Computed properties of SnHfReS6 (P3m1)

This crystal was modelled from SnHfMoS6 (P3m1; itself made from SnS2 by substitution) by replacing Mo by Re.

VASP relaxed the cell in r2SCAN+rVV10, with PBE PAW potentials (S, Sn_d, Hf_pv, Re), a 450 eV cutoff, Gaussian smearing of 0.1 eV. A copy was also relaxed with rev-vdW-DF2 (VASP).

Computing times, on virtual CPUs of a shared Intel Xeon server
Method | k-points | One run
r2SCAN+rVV10 (VASP) | 11×11×2 | 17 min on 16 CPUs
rev-vdW-DF2 (VASP) | 11×11×2 | 2.8 min on 8 CPUs
rMS-RPBEl (VASP) | 11×11×2 | 36 min on 2 CPUs
TPSS (VASP) | 11×11×2 | 57 min on 1 CPU
One run is the wall time to compute the 9-atom cell from scratch, at fixed geometry with those k-points, plus any analysis of its bands, orbitals and charges, which differs between methods.

A machine-learned potential finds that this structure, once disturbed, distorts and gains at least 82 meV per atom. r2SCAN+rVV10 tends to overstate a metal's moments. The formation energy's elemental references include the S8 molecule. The density of states is a broadened average over interpolated bands, and can be 20% or more from the value at the Fermi level itself. The spins were started parallel, and another order may lie lower.

Method | Formation energy (eV/atom) | Spin moment per atom (μB) | Volume per atom (Å³) | Density of states at E_F (states/eV per atom)
r2SCAN+rVV10 | −0.892 | 0.32 | 21.71 | 0.15
rev-vdW-DF2 | −0.799 | 0.09 | 20.81 | 0.29

It has no band gap in r2SCAN+rVV10, and the states at the Fermi level are mainly Re d and S p. The hybrid HSE06 in the program VASP has no result, as it failed a test of convergence.

The crystal is trigonal (P3m1). Its primitive cell in JSON:
{"lattice_angstrom": [[3.6042, 0.0, 0.0], [-1.8021, 3.1213, 0.0], [0.0, 0.0, 17.3708]], "species": ["S", "S", "S", "S", "S", "S", "Re", "Sn", "Hf"], "fractional": [[0.3333, 0.6667, 0.0781], [0.6667, 0.3333, 0.2518], [0.3333, 0.6667, 0.4228], [0.6667, 0.3333, 0.5929], [0.3333, 0.6667, 0.7426], [0.6667, 0.3333, 0.9118], [0.0, 0.0, 0.6677], [0.0, 0.0, 0.3373], [0.0, 0.0, 0.9949]]}